Computed properties of Ti2ZrTa2Si5 (R3m)

This crystal was derived from Ti2HfTa2Si5 (R3m; itself made from Ti2NbTa2C5 by substitution) by replacing Hf by Zr.

How was it computed?
Structure relaxed by PBE in the program VASP. Relaxed separately: the machine-learned potential PET-OMAD-S.

Computing times, on virtual CPUs of a shared Intel Xeon (Granite Rapids) server
Method | k-points | One run
PBE (VASP) | 10×10×10 | not given
r2SCAN+D3(BJ)-ATM (our DFT code) | 10×10×10 | 3.1 min on 2 CPUs
PET-OMAD-S | n/a | under 1 s on 1 CPU
One run is the wall time to compute the 10-atom cell from scratch, at fixed geometry with those k-points, plus any analysis of its bands, orbitals and charges, which differs between methods.

A machine-learned potential finds that this structure, once disturbed, distorts and gains at least 311 meV per atom. The density of states is a broadened average over interpolated bands, and can be 20% or more from the value at the Fermi level itself.

What does the calculation predict?
Formation energy (eV/atom): PBE gives −0.338, PET-OMAD-S gives −0.406
Volume per atom (Å³): PBE gives 17.34, PET-OMAD-S gives 16.74
Bulk modulus (GPa): PET-OMAD-S gives 131
Density of states at E_F (states/eV per atom): PBE gives 0.57

It has no band gap in PBE, and the states at the Fermi level are mainly Ti d and Ta d.

What is known of its stability?
At 0 K, PET-OMAD-S finds it unstable, with imaginary vibration in a supercell of 40 atoms (down to 91i cm⁻¹).

Where are the atoms?
The crystal is trigonal (R3m). Its primitive cell in fractional coordinates:
a, b, c = 3.674, 3.674, 14.985 Å; α, β, γ = 97.04°, 90°, 60°
Si 0.5984 0.8031 0.2047
Si 0.802 0.3959 0.5939
Si 0.2015 0.5971 0.3956
Si 0.9956 0.0088 0.0132
Si 0.4027 0.1946 0.7919
Ti 0.8997 0.2006 0.301
Ti 0.2971 0.4059 0.1088
Zr 0.6989 0.6022 0.9033
Ta 0.1028 0.7944 0.6916
Ta 0.5014 0.9973 0.4959